Computed properties of Ti3Fe3AsP2 (P-62m)

This crystal was derived from TiFeP (P-62m) by replacing 33.3% of the P by As in an ordered pattern.

Structure relaxed by r2SCAN in the program VASP. Also run on that structure: the hybrid HSE06 (VASP). Relaxed separately: PBEsol (GPAW) and the machine-learned potential MACE-MPA-0.

Computing times, on virtual CPUs of a shared Intel Xeon server
Method | k-points | One run
r2SCAN (VASP) | 6×6×9 | not given
r2SCAN (GPAW) | 6×6×9 | 2.1 min on 4 CPUs
PBEsol (GPAW) | 6×6×9 | 93 s on 2 CPUs
rSCAN (VASP) | 6×6×9 | not given
mBEEF (VASP) | 6×6×9 | not given
HSE06 (VASP) | 6×6×8 | not given
MACE-MPA-0 | n/a | under 1 s on 1 CPU
PBEsol+DMFT (w2dynamics) | 12×10×10 | not given
One run is the wall time to compute the 9-atom cell from scratch, at fixed geometry with those k-points, plus any analysis of its bands, orbitals and charges, which differs between methods. HSE06 (VASP) takes its exact exchange from every second k-point along each axis. DMFT's k-points and times are for primitive cells, which can have fewer atoms, and one run covers its bands and all the iterations of its loop.

The properties listed below are for a state with no moment on Fe. The formation energy's elemental references include orthorhombic P. HSE06 tends to make a metal's bands too wide and its moments too large, so a GGA is often nearer to measurement. The density of states is a broadened average over interpolated bands, and can be 20% or more from the value at the Fermi level itself.

data_Ti3Fe3AsP2
_symmetry_space_group_name_H-M 'P-62m'
_symmetry_Int_Tables_number 189
_cell_length_a 5.95
_cell_length_b 5.95
_cell_length_c 3.666
_cell_angle_alpha 90
_cell_angle_beta 90
_cell_angle_gamma 120
loop_
_atom_site_label
_atom_site_fract_x
_atom_site_fract_y
_atom_site_fract_z
As1 0 0 0
P1 0.3333 0.6667 0.5
Ti1 0 0.4341 0
Fe1 0 0.7472 0.5

Method | Formation energy (eV/atom) | Volume per atom (Å³) | Bulk modulus (GPa) | Density of states within 0.4 eV of E_F (states/eV per atom)
r2SCAN | −0.802 | 12.49 | n/a | 0.65
HSE06 | n/a | n/a | n/a | 0.34
PBEsol | −1.009 | 12.37 | n/a | 0.76
MACE-MPA-0 | −0.924 | 12.62 | 191 | n/a

It has no band gap in r2SCAN, and the states at the Fermi level are mainly Fe d and Ti d. It has none in HSE06 either. Dynamical mean-field theory (PBEsol+DMFT in w2dynamics; U = 6.6 eV and J = 0.82 eV on Fe d; U = 3.7 eV and J = 0.57 eV on Ti d; a static U of 2 eV on As p and 2 eV on P p) describes the paramagnet at 600 K. Such results depend on U and J, and some true Mott insulators stay metals. The paramagnet is a Fermi liquid. It has a mass enhancement of 1.4 and no large unscreened d moment.

At 0 K, MACE-MPA-0 finds no imaginary vibration in a supercell of 72 atoms. Its r2SCAN energy of mixing from TiFeP and TiFeAs in the P-62m structure is +10 meV/atom.